Relaxed structures: Zr4CN3

The amount of Hf in Zr4CN3 was varied, by putting it in place of one Zr atom (next to 6 N) in cells of 32 and 8 atoms. In each cell the atoms and the lattice relaxed.

Hf substituting for Zr (next to 6 N) in Zr4CN3 (R-3m), 6.25% Hf, relaxed in PBE (VASP):
{"group": "R3m", "cell": {"a": 6.539, "c": 32.026}, "sites": [["C", "3a", 0, 0, 0.5], ["C", "9b", 0.0004, 0.5002, 0.5001], ["Hf", "3a", 0, 0, 0.6255], ["N", "3a", 0, 0, 0.2513], ["N", "3a", 0, 0, 0.7487], ["N", "3a", 0, 0, 0], ["N", "9b", 0.0048, 0.5024, 0.2519], ["N", "9b", 0.1668, 0.3336, 0.082], ["N", "9b", 0.1695, 0.3391, 0.3327], ["Zr", "3a", 0, 0, 0.1253], ["Zr", "3a", 0, 0, 0.374], ["Zr", "3a", 0, 0, 0.8749], ["Zr", "9b", 0.0001, 0.5, 0.1252], ["Zr", "9b", 0.0004, 0.5002, 0.8747], ["Zr", "9b", 0.1669, 0.3338, 0.9592], ["Zr", "9b", 0.167, 0.3341, 0.7076]]}

Hf substituting for Zr (next to 6 N) in Zr4CN3 (R-3m), 25% Hf, relaxed in PBE (VASP):
8
Lattice="-3.2611 0 0 1.6305 -2.8242 0 0 -1.8828 10.6607" pbc="T T T"
Zr -1.631 -0.941 1.321
N 0 -1.883 2.714
Zr -1.631 -2.824 4.022
N 0 -3.766 5.387
Hf 0 -1.883 6.642
N -1.631 -2.824 7.897
Zr 0 -3.766 9.337
C 0 -1.883 10.653
